Relaxed structures from a DFT study of In on Sr's site in SrBi2Ta2O9 (Cmc21)

They can include metastable forms and reference structures, such as a clean host or a free molecule. Learned potentials proposed many of the starting structures, and made any amorphous part.

A periodic cell (Bi36InO162Sr17Ta36, atomic moments summing to 0.8 μB), relaxed in r2SCAN:
252
Lattice="12.5713 8.3291 0 12.5713 -8.3291 0 0 0 -16.6749" pbc="T T T"
In 12.571 -6.94 -16.607
Bi 7.536 -1.209 -16.303
Bi 17.605 -1.209 -16.302
Bi 5.027 1.565 -16.312
Bi 20.114 1.565 -16.313
Bi 7.537 4.339 -16.311
Bi 17.604 4.339 -16.31
O 10.449 -2.714 -15.516
O 14.693 -2.712 -15.517
O 2.206 0.072 -15.514
O 22.937 0.07 -15.512
O 10.457 2.852 -15.522
O 14.685 2.853 -15.523
O 10.911 -5.522 -15.414
O 14.232 -5.52 -15.413
O 10.869 0.049 -15.402
O 14.273 0.049 -15.402
O 10.891 5.612 -15.412
O 14.251 5.613 -15.412
O 6.3 -2.684 -15.11
O 18.841 -2.684 -15.11
O 6.268 0.095 -15.106
O 18.873 0.095 -15.106
O 6.295 2.871 -15.111
O 18.846 2.871 -15.111
O 12.571 -7.219 -14.147
O 12.571 -1.632 -14.088
O 8.621 -1.005 -14.11
O 16.521 -1.005 -14.11
O 3.951 1.8 -14.102
O 21.191 1.8 -14.103
O 12.571 3.92 -14.087
O 8.628 4.558 -14.122
O 16.514 4.558 -14.122
Sr 12.571 -4.148 -13.989
Ta 10.469 -1.376 -14.012
Ta 14.673 -1.376 -14.012
Ta 2.115 1.399 -14.01
Sr 12.571 1.397 -13.991
Ta 23.026 1.399 -14.01
Ta 10.474 4.184 -14.019
Ta 14.668 4.184 -14.019
Sr 12.571 6.942 -13.995
Bi 7.536 -4.331 -13.525
Bi 17.605 -4.331 -13.525
Bi 5.031 -1.562 -13.529
Bi 20.11 -1.562 -13.529
Bi 7.539 1.215 -13.524
Bi 17.602 1.214 -13.523
O 10.457 -2.858 -12.744
O 14.685 -2.859 -12.745
O 2.109 -0.077 -12.743
O 23.033 -0.075 -12.742
O 10.456 2.701 -12.746
O 14.686 2.7 -12.747
O 10.89 -5.611 -12.629
O 14.253 -5.612 -12.629
O 10.873 -0.056 -12.624
O 14.268 -0.057 -12.623
O 10.875 5.501 -12.626
O 14.267 5.5 -12.625
O 6.297 -2.863 -12.327
O 18.845 -2.863 -12.327
O 6.269 -0.088 -12.328
O 18.873 -0.088 -12.328
O 6.303 2.69 -12.33
O 18.838 2.69 -12.33
O 8.627 -4.555 -11.339
O 16.515 -4.555 -11.339
O 12.571 -3.92 -11.307
O 3.946 -1.771 -11.337
O 21.196 -1.771 -11.337
O 8.623 1.005 -11.337
O 16.519 1.005 -11.337
O 12.571 1.631 -11.31
O 12.571 7.182 -11.305
Sr 12.571 -6.955 -11.204
Ta 10.474 -4.177 -11.233
Ta 14.668 -4.177 -11.233
Sr 12.571 -1.396 -11.209
Ta 10.471 1.379 -11.235
Ta 14.671 1.379 -11.235
Sr 12.571 4.154 -11.212
Ta 10.473 6.927 -11.231
Ta 14.669 6.927 -11.231
Bi 7.539 -1.208 -10.742
Bi 17.602 -1.208 -10.742
Bi 5.033 1.569 -10.744
Bi 20.108 1.57 -10.744
Bi 7.541 4.343 -10.742
Bi 17.601 4.343 -10.742
O 10.455 -2.701 -9.964
O 14.686 -2.7 -9.965
O 2.115 0.08 -9.968
O 23.027 0.079 -9.966
O 10.456 2.854 -9.964
O 14.686 2.855 -9.965
O 10.876 -5.503 -9.846
O 14.266 -5.503 -9.846
O 10.873 0.053 -9.845
O 14.269 0.054 -9.845
O 10.874 5.604 -9.844
O 14.268 5.604 -9.844
O 6.299 -2.681 -9.549
O 18.843 -2.681 -9.549
O 6.27 0.097 -9.548
O 18.871 0.096 -9.548
O 6.301 2.873 -9.547
O 18.841 2.873 -9.548
O 8.623 -1.003 -8.553
O 16.519 -1.003 -8.553
O 3.948 1.775 -8.556
O 21.194 1.776 -8.556
O 8.623 4.551 -8.553
O 16.518 4.551 -8.553
O 12.571 -7.187 -8.531
Ta 10.47 -6.929 -8.453
Ta 14.672 -6.928 -8.453
O 12.571 -1.631 -8.528
Ta 10.47 -1.374 -8.451
Ta 14.671 -1.374 -8.451
O 12.571 3.918 -8.528
Ta 10.472 4.178 -8.45
Ta 14.67 4.178 -8.45
Sr 12.571 -4.154 -8.43
Sr 12.571 1.397 -8.431
Sr 12.571 6.95 -8.429
Bi 7.541 -4.339 -7.962
Bi 17.6 -4.339 -7.962
Bi 5.028 -1.564 -7.961
Bi 20.113 -1.564 -7.961
Bi 7.538 1.214 -7.961
Bi 17.603 1.214 -7.961
O 10.457 -2.858 -7.185
O 14.685 -2.859 -7.186
O 2.116 -0.088 -7.195
O 23.025 -0.087 -7.193
O 10.455 2.695 -7.183
O 14.687 2.694 -7.184
O 10.872 -5.61 -7.063
O 14.27 -5.61 -7.062
O 10.873 -0.054 -7.061
O 14.268 -0.055 -7.061
O 10.876 5.496 -7.063
O 14.266 5.495 -7.062
O 6.298 -2.871 -6.768
O 18.843 -2.871 -6.768
O 6.269 -0.093 -6.768
O 18.873 -0.093 -6.768
O 6.296 2.684 -6.766
O 18.845 2.684 -6.766
O 8.622 -4.551 -5.773
O 16.519 -4.551 -5.774
O 3.947 -1.781 -5.777
O 21.195 -1.781 -5.776
O 8.623 1.005 -5.769
O 16.519 1.005 -5.769
Sr 12.571 -6.95 -5.655
Ta 10.472 -4.181 -5.67
Ta 14.67 -4.181 -5.669
O 12.571 -3.923 -5.748
Sr 12.571 -1.399 -5.653
Ta 10.471 1.38 -5.67
Ta 14.671 1.38 -5.67
O 12.571 1.633 -5.744
Ta 10.47 6.933 -5.671
Ta 14.671 6.933 -5.671
O 12.571 7.184 -5.746
Sr 12.571 4.158 -5.648
Bi 7.539 -1.209 -5.188
Bi 17.603 -1.209 -5.187
Bi 5.016 1.569 -5.177
Bi 20.125 1.569 -5.177
Bi 7.542 4.342 -5.185
Bi 17.6 4.341 -5.184
O 10.455 -2.693 -4.41
O 14.687 -2.692 -4.412
O 2.13 0.091 -4.424
O 23.011 0.09 -4.422
O 10.456 2.857 -4.398
O 14.686 2.858 -4.399
O 10.874 -5.492 -4.274
O 14.268 -5.491 -4.273
O 10.876 0.053 -4.281
O 14.266 0.053 -4.281
O 10.876 5.611 -4.278
O 14.266 5.612 -4.277
O 6.3 -2.684 -3.991
O 18.841 -2.684 -3.991
O 6.267 0.094 -3.988
O 18.875 0.094 -3.987
O 6.295 2.871 -3.987
O 18.847 2.871 -3.987
O 12.571 -7.212 -3.038
O 12.571 -1.637 -2.962
O 8.621 -1.002 -2.993
O 16.52 -1.003 -2.992
O 3.926 1.794 -2.995
O 21.216 1.794 -2.995
O 12.571 3.915 -2.97
O 8.63 4.558 -2.983
O 16.512 4.557 -2.982
Ta 10.49 -6.939 -2.88
Ta 14.651 -6.939 -2.88
Sr 12.571 -4.162 -2.866
Ta 10.47 -1.377 -2.899
Ta 14.672 -1.377 -2.899
Sr 12.571 1.397 -2.871
Ta 10.478 4.186 -2.887
Ta 14.664 4.186 -2.887
Sr 12.571 6.955 -2.858
Bi 7.553 -4.343 -2.411
Bi 17.588 -4.343 -2.41
Bi 5.03 -1.564 -2.411
Bi 20.111 -1.564 -2.411
Bi 7.536 1.215 -2.41
Bi 17.605 1.215 -2.41
O 2.176 -0.136 -1.675
O 22.966 -0.134 -1.673
O 10.447 -2.876 -1.64
O 14.694 -2.878 -1.642
O 10.458 2.695 -1.623
O 14.683 2.694 -1.625
O 14.219 -5.65 -1.475
O 10.922 -5.649 -1.476
O 10.868 -0.062 -1.502
O 14.273 -0.063 -1.501
O 10.905 5.497 -1.489
O 14.237 5.496 -1.489
O 6.307 -2.868 -1.211
O 18.834 -2.868 -1.211
O 6.269 -0.09 -1.21
O 18.873 -0.09 -1.21
O 6.293 2.684 -1.214
O 18.848 2.684 -1.214
O 8.642 -4.57 -0.224
O 16.5 -4.571 -0.225
O 12.571 -3.878 -0.191
O 3.955 -1.793 -0.216
O 21.187 -1.793 -0.215
O 8.619 1.004 -0.215
O 16.523 1.004 -0.215
O 12.571 1.623 -0.187
O 12.571 7.319 -0.16
Ta 10.487 -4.179 -0.125
Ta 14.654 -4.179 -0.125
Ta 2.12 -1.385 -0.12
Sr 12.571 -1.382 -0.09
Ta 23.023 -1.386 -0.12
Ta 10.467 1.375 -0.118
Ta 14.674 1.375 -0.117
Sr 12.571 4.14 -0.088

A periodic cell (Bi16InO72Sr7Ta16, charge +1), relaxed in HSE06:
112
Lattice="0 0 -11.1166 0 11.1055 -5.5583 12.5713 -2.7764 0" pbc="T T T"
O 10.309 8.416 -15.541
O 1.624 8.41 -15.447
O 6.274 8.466 -15.111
O 8.676 4.561 -14.162
O 3.898 7.344 -14.159
O 0.002 6.689 -14.095
Ta 10.505 4.185 -14.042
Ta 2.072 6.963 -14.042
Sr 0.002 9.714 -13.978
Bi 5.015 3.964 -13.466
Bi 7.532 6.748 -13.47
Bi 5.045 9.533 -13.477
O 10.469 2.636 -12.799
O 2.108 5.411 -12.8
O 10.523 8.252 -12.773
O 10.876 5.477 -12.639
O 1.697 8.252 -12.638
O 1.482 2.529 -12.496
O 6.265 2.65 -12.321
O 6.307 5.417 -12.321
O 6.258 8.188 -12.337
O 8.72 0.944 -11.389
O 3.851 3.71 -11.388
O 8.652 6.572 -11.367
O 3.925 9.349 -11.369
O 0.002 4.494 -11.349
O 0.002 9.931 -11.299
Ta 10.526 1.409 -11.245
Ta 2.047 4.186 -11.244
Ta 10.481 6.932 -11.23
Sr 0.001 6.983 -11.204
Ta 2.093 9.709 -11.232
In 0 1.504 -11.034
Bi 7.544 -1.193 -10.699
Bi 5.032 1.584 -10.704
Bi 7.523 4.363 -10.695
Bi 5.045 7.155 -10.689
O 2.26 0.088 -9.985
O 10.445 8.413 -9.996
O 11.026 -0.009 -9.912
O 1.545 2.769 -9.912
O 10.462 2.795 -9.937
O 2.116 5.572 -9.938
O 10.859 5.593 -9.861
O 1.716 8.37 -9.861
O 6.322 0.154 -9.559
O 6.244 2.941 -9.564
O 6.317 5.713 -9.56
O 6.268 8.484 -9.553
O 0.001 1.058 -8.738
O 8.681 -0.925 -8.569
O 3.891 1.847 -8.574
O 0.003 6.707 -8.577
Ta 10.483 -1.382 -8.467
Ta 2.088 1.394 -8.468
O 8.671 4.554 -8.522
O 3.904 7.337 -8.525
Sr 0.001 4.205 -8.419
Ta 10.5 4.195 -8.418
Ta 2.075 6.972 -8.417
Sr 0.001 9.719 -8.445
Bi 7.534 1.214 -7.912
Bi 5.016 3.987 -7.906
Bi 7.537 6.755 -7.917
Bi 5.048 9.539 -7.916
O 10.361 8.151 -7.283
O 2.051 -0.078 -7.218
O 10.512 2.705 -7.177
O 2.067 5.48 -7.179
O 10.932 -0.07 -7.093
O 1.64 2.704 -7.093
O 10.969 5.515 -7.049
O 1.606 8.29 -7.047
O 6.327 -0.144 -6.776
O 6.227 2.628 -6.774
O 6.308 5.42 -6.775
O 6.277 8.204 -6.776
O 8.67 0.986 -5.802
O 3.898 3.752 -5.804
O 8.648 6.531 -5.775
O 3.929 9.322 -5.78
Ta 10.504 1.357 -5.667
Ta 2.066 4.134 -5.665
O 0.002 4.381 -5.746
Sr 0.001 6.88 -5.652
Ta 10.443 6.975 -5.683
Ta 2.132 9.752 -5.683
O 0 10.451 -5.743
Sr 0 1.357 -5.632
Bi 7.552 -1.167 -5.129
Bi 5.014 1.593 -5.123
Bi 7.526 4.345 -5.134
Bi 5.051 7.125 -5.138
O 2.128 0.085 -4.44
O 10.49 2.85 -4.427
O 2.087 5.628 -4.428
O 10.892 0.06 -4.264
O 1.681 2.837 -4.261
O 10.953 5.633 -4.33
O 6.317 0.15 -3.992
O 6.242 2.92 -3.996
O 6.308 5.688 -3.999
O 0 1.064 -3.083
O 8.709 -0.925 -2.966
O 3.865 1.84 -2.962
Ta 10.518 -1.414 -2.873
Ta 2.052 1.361 -2.873
Sr 0 4.166 -2.875
Bi 7.559 1.2 -2.354
O 2.204 -0.182 -1.728
O 11.09 -0.246 -1.38
O 6.322 -0.127 -1.218

A periodic cell (Bi16InO72Sr7Ta16, charge -1), relaxed in HSE06:
112
Lattice="0 0 -11.1166 0 11.1055 -5.5583 12.5713 -2.7764 0" pbc="T T T"
O 10.418 8.347 -15.48
O 1.702 8.365 -15.432
O 6.253 8.478 -15.131
O 8.649 4.551 -14.126
O 0.002 6.689 -14.116
O 3.926 7.326 -14.126
Ta 10.491 4.186 -14.019
Ta 2.083 6.963 -14.02
Sr -0.001 9.736 -14.024
Bi 5.018 3.965 -13.463
Bi 7.551 6.737 -13.469
Bi 5.022 9.517 -13.458
O 10.479 2.733 -12.745
O 1.761 2.796 -12.709
O 2.094 5.509 -12.745
O 10.905 5.518 -12.658
O 1.671 8.294 -12.657
O 10.468 8.264 -12.743
O 6.246 2.616 -12.351
O 6.317 5.395 -12.355
O 6.258 8.172 -12.349
O 3.934 3.798 -11.35
O 8.658 6.534 -11.363
O 3.915 9.312 -11.36
O 8.636 1.025 -11.349
O 0.001 4.427 -11.318
O 0.002 9.978 -11.327
In 0.001 1.387 -11.228
Ta 10.486 1.376 -11.241
Ta 2.085 4.152 -11.24
Sr 0.002 6.937 -11.232
Ta 10.494 6.94 -11.242
Ta 2.079 9.717 -11.24
Bi 7.541 -1.189 -10.679
Bi 5.02 1.591 -10.671
Bi 7.549 4.357 -10.686
Bi 5.027 7.128 -10.687
O 10.468 2.871 -9.996
O 2.105 5.651 -9.998
O 10.457 8.4 -9.983
O 2.16 0.02 -9.924
O 10.904 5.609 -9.87
O 1.672 8.387 -9.867
O 10.818 0.091 -9.829
O 1.754 2.87 -9.827
O 6.308 0.146 -9.566
O 6.258 2.921 -9.565
O 6.32 5.698 -9.572
O 6.259 8.471 -9.571
O 3.933 1.77 -8.551
O 8.653 4.553 -8.588
O 0.002 6.678 -8.558
O 3.924 7.328 -8.584
Ta 10.485 -1.373 -8.464
O 8.639 -1.01 -8.548
O 0.003 1.155 -8.464
Ta 2.084 1.404 -8.464
Ta 10.496 4.181 -8.47
Ta 2.08 6.955 -8.47
Sr 0.003 4.159 -8.45
Sr 0.001 9.739 -8.43
Bi 7.549 1.186 -7.895
Bi 5.024 3.96 -7.9
Bi 7.559 6.736 -7.906
Bi 5.02 9.512 -7.904
O 2.11 -0.067 -7.187
O 10.473 2.698 -7.213
O 2.102 5.472 -7.214
O 10.445 8.226 -7.228
O 10.875 -0.046 -7.083
O 1.7 2.728 -7.08
O 10.881 5.488 -7.097
O 1.694 8.263 -7.096
O 6.311 -0.15 -6.785
O 6.264 2.632 -6.783
O 6.32 5.401 -6.79
O 6.26 8.174 -6.787
O 8.646 1.016 -5.799
O 3.928 3.793 -5.798
O 0.001 4.42 -5.774
O 8.662 6.526 -5.811
O 3.913 9.3 -5.816
O 0.002 9.834 -5.761
Sr -0.001 1.393 -5.681
Ta 10.488 1.38 -5.686
Ta 2.085 4.157 -5.685
Ta 10.499 6.94 -5.685
Sr 0.002 6.952 -5.665
Ta 2.074 9.718 -5.686
Bi 7.552 -1.205 -5.118
Bi 5.023 1.57 -5.12
Bi 7.544 4.36 -5.132
Bi 5.024 7.136 -5.132
O 2.113 0.074 -4.426
O 10.472 2.845 -4.414
O 2.101 5.623 -4.415
O 10.88 0.047 -4.329
O 1.692 2.825 -4.327
O 10.874 5.586 -4.318
O 6.316 0.142 -4.009
O 6.257 2.918 -4.005
O 6.317 5.699 -4.012
O 0 1.152 -3.076
O 8.653 -1.021 -3.041
O 3.92 1.755 -3.039
Ta 10.501 -1.37 -2.897
Ta 2.072 1.407 -2.897
Sr -0.001 4.17 -2.885
Bi 7.547 1.188 -2.344
O 2.127 -0.105 -1.672
O 10.809 0.019 -1.593
O 6.319 -0.159 -1.227

A periodic cell (Bi16InO72Sr7Ta16, net moment 1 μB), relaxed in HSE06:
112
Lattice="0 0 -11.1166 0 11.1055 -5.5583 12.5713 -2.7764 0" pbc="T T T"
O 10.391 8.381 -15.513
O 1.677 8.374 -15.438
O 6.269 8.468 -15.121
O 8.658 4.546 -14.138
O 0.001 6.692 -14.102
O 3.915 7.323 -14.144
Ta 10.494 4.187 -14.021
Ta 2.08 6.964 -14.022
Sr 0.002 9.715 -14
Bi 5.024 3.964 -13.468
Bi 7.534 6.742 -13.467
Bi 5.037 9.527 -13.461
O 10.472 2.706 -12.753
O 2.104 5.482 -12.754
O 10.498 8.264 -12.753
O 1.674 2.727 -12.647
O 10.887 5.504 -12.649
O 1.689 8.28 -12.649
O 6.263 2.634 -12.338
O 6.308 5.404 -12.335
O 6.258 8.176 -12.343
O 8.669 1.005 -11.354
O 3.905 3.773 -11.353
O 8.658 6.565 -11.365
O 3.917 9.341 -11.365
O 0.002 4.448 -11.32
O 0.003 9.954 -11.314
Ta 10.502 1.392 -11.247
Ta 2.073 4.169 -11.247
Sr 0.003 6.948 -11.216
Ta 10.49 6.938 -11.225
Ta 2.083 9.715 -11.225
In 0.002 1.391 -10.957
Bi 7.527 -1.196 -10.7
Bi 5.04 1.583 -10.701
Bi 7.538 4.355 -10.689
Bi 5.042 7.131 -10.685
O 2.18 0.053 -9.957
O 10.47 2.825 -9.95
O 2.109 5.604 -9.952
O 10.464 8.397 -9.976
O 10.923 0.01 -9.896
O 1.649 2.788 -9.895
O 10.882 5.595 -9.867
O 1.695 8.373 -9.866
O 6.305 0.142 -9.565
O 6.262 2.922 -9.565
O 6.316 5.697 -9.562
O 6.266 8.472 -9.56
O 8.649 -0.984 -8.556
O 0.001 1.104 -8.646
O 3.924 1.793 -8.555
O 8.664 4.555 -8.554
O 0.004 6.694 -8.559
O 3.913 7.335 -8.552
Ta 2.108 1.398 -8.45
Ta 10.464 -1.379 -8.449
Sr 0.001 4.19 -8.445
Ta 10.498 4.181 -8.444
Ta 2.077 6.958 -8.443
Sr 0.001 9.74 -8.43
Bi 7.53 1.201 -7.903
Bi 5.031 3.978 -7.899
Bi 7.55 6.747 -7.907
Bi 5.032 9.519 -7.91
O 2.077 -0.066 -7.197
O 10.488 2.706 -7.188
O 2.088 5.481 -7.19
O 10.422 8.215 -7.23
O 10.911 -0.055 -7.102
O 1.662 2.72 -7.102
O 10.922 5.505 -7.076
O 1.652 8.281 -7.075
O 6.311 -0.146 -6.78
O 6.257 2.639 -6.776
O 6.308 5.42 -6.779
O 6.277 8.2 -6.778
O 8.663 0.999 -5.806
O 3.908 3.773 -5.808
O 0.002 4.406 -5.768
O 8.654 6.534 -5.797
O 3.919 9.316 -5.8
Ta 10.498 1.373 -5.672
Ta 2.073 4.149 -5.671
Sr 0.001 6.917 -5.653
Ta 10.479 6.949 -5.681
Ta 2.096 9.726 -5.681
O 0 10.058 -5.72
Sr 0 1.369 -5.647
Bi 7.553 -1.192 -5.113
Bi 5.023 1.578 -5.111
Bi 7.533 4.352 -5.129
Bi 5.037 7.133 -5.133
O 2.111 0.07 -4.42
O 10.48 2.833 -4.407
O 2.094 5.61 -4.409
O 10.89 0.041 -4.317
O 1.683 2.817 -4.315
O 10.897 5.596 -4.321
O 6.314 0.142 -3.996
O 6.257 2.915 -3.994
O 6.302 5.686 -4
O 0 1.125 -3.055
O 8.675 -0.99 -3.021
O 3.898 1.782 -3.018
Ta 10.516 -1.38 -2.872
Ta 2.057 1.396 -2.871
Sr 0.001 4.173 -2.876
Bi 7.552 1.192 -2.349
O 2.146 -0.116 -1.673
O 10.898 -0.048 -1.531
O 6.311 -0.135 -1.221

A periodic cell (Bi16InO72Sr7Ta16, charge +1), relaxed in DD-RSH-CAM:
112
Lattice="0 0 -11.1166 0 11.1055 -5.5583 12.5713 -2.7764 0" pbc="T T T"
O 1.612 8.401 -15.468
O 10.344 8.392 -15.524
O 6.236 8.512 -15.116
O 8.704 4.558 -14.183
O 3.869 7.34 -14.181
O 0.001 6.7 -14.106
Ta 10.524 4.186 -14.048
Ta 2.052 6.963 -14.048
Sr 0.002 9.719 -13.994
Bi 5.016 3.948 -13.413
Bi 7.533 6.734 -13.412
Bi 5.042 9.519 -13.42
O 10.5 2.662 -12.781
O 2.077 5.438 -12.782
O 10.557 8.276 -12.758
O 10.889 5.489 -12.662
O 1.685 8.265 -12.662
O 1.474 2.542 -12.522
O 6.225 2.599 -12.326
O 6.349 5.364 -12.323
O 6.215 8.136 -12.34
O 8.747 0.946 -11.409
O 3.824 3.712 -11.407
O 0.002 4.481 -11.357
O 8.68 6.575 -11.386
O 3.896 9.35 -11.388
O 0.002 9.918 -11.31
Ta 10.544 1.409 -11.249
Ta 2.029 4.186 -11.249
Ta 10.502 6.929 -11.237
Sr 0.001 6.976 -11.22
Ta 2.072 9.706 -11.238
In 0 1.51 -11.046
Bi 5.03 1.594 -10.651
Bi 7.547 -1.182 -10.644
Bi 7.527 4.376 -10.639
Bi 5.042 7.168 -10.632
O 2.226 0.064 -9.968
O 10.477 8.386 -9.983
O 11.039 -0.025 -9.938
O 1.532 2.752 -9.938
O 10.493 2.772 -9.927
O 2.084 5.55 -9.928
O 10.872 5.581 -9.883
O 1.704 8.358 -9.883
O 6.36 0.199 -9.565
O 6.206 2.985 -9.572
O 6.355 5.759 -9.564
O 6.229 8.533 -9.557
O 0.001 1.064 -8.75
O 8.712 -0.928 -8.594
O 3.861 1.844 -8.598
O 0.003 6.718 -8.59
Ta 10.505 -1.385 -8.471
Ta 2.066 1.392 -8.473
O 8.699 4.551 -8.547
O 3.875 7.334 -8.549
Sr 0.001 9.725 -8.46
Sr 0.001 4.21 -8.433
Ta 10.52 4.195 -8.426
Ta 2.054 6.972 -8.424
Bi 7.538 1.196 -7.858
Bi 5.013 3.97 -7.852
Bi 7.538 6.742 -7.861
Bi 5.046 9.526 -7.86
O 10.39 8.177 -7.268
O 2.018 -0.055 -7.202
O 10.544 2.729 -7.166
O 2.035 5.504 -7.167
O 10.942 -0.058 -7.117
O 1.631 2.717 -7.117
O 10.976 5.528 -7.071
O 1.598 8.303 -7.069
O 6.369 -0.196 -6.782
O 6.19 2.579 -6.779
O 6.343 5.374 -6.781
O 6.239 8.159 -6.781
O 8.698 0.988 -5.823
O 3.87 3.755 -5.823
O 0.002 4.372 -5.76
O 8.678 6.538 -5.795
O 3.898 9.329 -5.8
Ta 10.524 1.358 -5.674
Ta 2.046 4.135 -5.671
Sr 0.001 6.877 -5.668
Ta 10.467 6.978 -5.688
Ta 2.108 9.755 -5.688
O 0 10.456 -5.746
Sr 0 1.353 -5.643
Bi 7.556 -1.153 -5.074
Bi 5.012 1.609 -5.069
Bi 7.529 4.363 -5.081
Bi 5.047 7.14 -5.083
O 2.096 0.058 -4.427
O 10.523 2.828 -4.415
O 2.053 5.605 -4.415
O 10.964 5.623 -4.351
O 10.904 0.05 -4.289
O 1.669 2.826 -4.286
O 6.354 0.199 -3.998
O 6.207 2.967 -4.001
O 6.344 5.734 -4.003
O 0 1.072 -3.093
O 8.733 -0.926 -2.994
O 3.84 1.839 -2.991
Ta 10.535 -1.415 -2.882
Ta 2.034 1.361 -2.881
Sr 0 4.17 -2.889
Bi 7.561 1.186 -2.301
O 2.175 -0.155 -1.713
O 11.098 -0.232 -1.405
O 6.362 -0.176 -1.222

A periodic cell (Bi16InO72Sr7Ta16, charge -1), relaxed in DD-RSH-CAM:
112
Lattice="0 0 -11.1166 0 11.1055 -5.5583 12.5713 -2.7764 0" pbc="T T T"
O 10.451 8.323 -15.467
O 1.694 8.351 -15.455
O 6.217 8.524 -15.138
O 8.675 4.546 -14.146
O 0.002 6.706 -14.126
O 3.899 7.322 -14.147
Ta 10.511 4.184 -14.027
Ta 2.063 6.961 -14.027
Sr -0.001 9.744 -14.037
Bi 5.016 3.953 -13.41
Bi 7.554 6.725 -13.416
Bi 5.02 9.505 -13.405
O 10.51 2.758 -12.732
O 2.063 5.534 -12.732
O 10.912 5.53 -12.681
O 1.663 8.306 -12.68
O 10.498 8.288 -12.729
O 6.209 2.57 -12.356
O 6.353 5.35 -12.361
O 6.221 8.127 -12.356
O 8.663 1.031 -11.367
O 3.908 3.804 -11.368
O 8.685 6.539 -11.383
O 3.889 9.317 -11.38
O 0.001 4.411 -11.329
O 0.002 9.962 -11.337
In 0.001 1.387 -11.239
Ta 10.506 1.377 -11.249
Ta 2.066 4.153 -11.248
Sr 0.002 6.926 -11.246
Ta 10.514 6.942 -11.249
Ta 2.059 9.719 -11.247
Bi 7.543 -1.177 -10.625
Bi 5.016 1.603 -10.618
Bi 7.552 4.369 -10.633
Bi 5.026 7.141 -10.635
O 10.498 2.846 -9.982
O 2.075 5.626 -9.984
O 10.488 8.375 -9.97
O 2.127 -0.004 -9.91
O 10.911 5.596 -9.893
O 1.664 8.374 -9.891
O 10.826 0.083 -9.848
O 1.745 2.861 -9.847
O 6.343 0.192 -9.572
O 6.223 2.967 -9.572
O 6.357 5.743 -9.578
O 6.223 8.515 -9.577
O 8.665 -1.015 -8.569
O 3.908 1.765 -8.571
O 8.68 4.549 -8.608
O 0.001 6.696 -8.568
O 3.897 7.324 -8.604
Ta 10.503 -1.375 -8.47
O 0.003 1.171 -8.474
Ta 2.066 1.403 -8.47
Sr 0.003 4.171 -8.461
Ta 10.516 4.179 -8.477
Ta 2.06 6.954 -8.477
Sr 0.001 9.747 -8.445
Bi 7.561 6.723 -7.852
Bi 5.019 9.5 -7.851
Bi 7.551 1.174 -7.844
Bi 5.023 3.948 -7.847
O 2.079 -0.042 -7.172
O 10.504 2.723 -7.197
O 2.071 5.498 -7.198
O 10.47 8.247 -7.218
O 10.883 -0.033 -7.107
O 1.691 2.742 -7.103
O 10.889 5.502 -7.121
O 1.686 8.277 -7.121
O 6.346 -0.195 -6.792
O 6.229 2.586 -6.789
O 6.356 5.354 -6.795
O 6.223 8.126 -6.792
O 8.673 1.021 -5.818
O 3.901 3.798 -5.817
O 0 4.404 -5.784
O 8.687 6.529 -5.829
O 3.887 9.304 -5.833
O 0.002 9.818 -5.772
Sr -0.001 1.383 -5.694
Ta 10.509 1.381 -5.692
Ta 2.065 4.158 -5.691
Sr 0.002 6.943 -5.679
Ta 10.517 6.94 -5.691
Ta 2.055 9.718 -5.691
Bi 7.554 -1.194 -5.066
Bi 5.021 1.58 -5.068
Bi 7.546 4.371 -5.077
Bi 5.021 7.149 -5.078
O 2.083 0.049 -4.412
O 10.888 0.034 -4.353
O 1.684 2.812 -4.351
O 10.501 2.821 -4.401
O 2.071 5.599 -4.402
O 10.882 5.573 -4.34
O 6.353 0.186 -4.014
O 6.219 2.963 -4.012
O 6.353 5.745 -4.018
O 8.679 -1.026 -3.059
O 0 1.168 -3.086
O 3.894 1.75 -3.057
Ta 10.52 -1.372 -2.904
Ta 2.053 1.405 -2.904
Sr -0.001 4.18 -2.9
Bi 7.549 1.176 -2.289
O 2.102 -0.085 -1.661
O 10.816 0.033 -1.619
O 1.754 2.811 -1.618
O 6.357 -0.206 -1.231
